Relaxed structures: BaNi2PAs

In BaNi2PAs, the spins of the Ni atoms were started parallel, alternating in sign from one plane of Ni to the next, or absent. The atoms, the lattice and the sizes of the moments relaxed in each state.

BaNi2PAs (P4mm), spins ferromagnetic, relaxed in PBE (Quantum ESPRESSO):
{"group": "P4mm", "cell": {"a": 3.954, "c": 6.2}, "sites": [["As", "1b", 0.5, 0.5, 0.7148], ["Ba", "1a", 0, 0, 0.0135], ["Ni", "2c", 0, 0.5, 0.4847], ["P", "1b", 0.5, 0.5, 0.3024]]}

BaNi2PAs (P4mm), spins alternating (001) planes, relaxed in PBE (Quantum ESPRESSO):
{"group": "P4mm", "cell": {"a": 3.911, "c": 12.667}, "sites": [["As", "1b", 0.5, 0.5, 0.3569], ["As", "1b", 0.5, 0.5, 0.8569], ["Ba", "1a", 0, 0, 0.008], ["Ba", "1a", 0, 0, 0.5079], ["Ni", "2c", 0, 0.5, 0.2426], ["Ni", "2c", 0, 0.5, 0.7426], ["P", "1b", 0.5, 0.5, 0.15], ["P", "1b", 0.5, 0.5, 0.6499]]}

BaNi2PAs (P4mm), spins alternating (100) planes, relaxed in PBE (Quantum ESPRESSO):
{"group": "P4mm", "cell": {"a": 3.964, "c": 6.166}, "sites": [["As", "1b", 0.5, 0.5, 0.2848], ["Ba", "1a", 0, 0, 0.9873], ["Ni", "2c", 0, 0.5, 0.5157], ["P", "1b", 0.5, 0.5, 0.6964]]}

BaNi2PAs (started in P4mm), spins alternating (110) planes, relaxed in PBE (Quantum ESPRESSO):
{"group": "Cmm2", "cell": {"a": 5.576, "b": 5.581, "c": 6.231}, "sites": [["As", "2b", 0, 0.5, 0.2855], ["Ba", "2a", 0, 0, 0.986], ["Ni", "4c", 0.25, 0.25, 0.5154], ["P", "2b", 0, 0.5, 0.6977]]}

BaNi2PAs (P4mm), no spin, relaxed in PBE (Quantum ESPRESSO):
{"group": "P4mm", "cell": {"a": 3.964, "c": 6.166}, "sites": [["As", "1b", 0.5, 0.5, 0.7153], ["Ba", "1a", 0, 0, 0.0125], ["Ni", "2c", 0, 0.5, 0.4843], ["P", "1b", 0.5, 0.5, 0.3036]]}
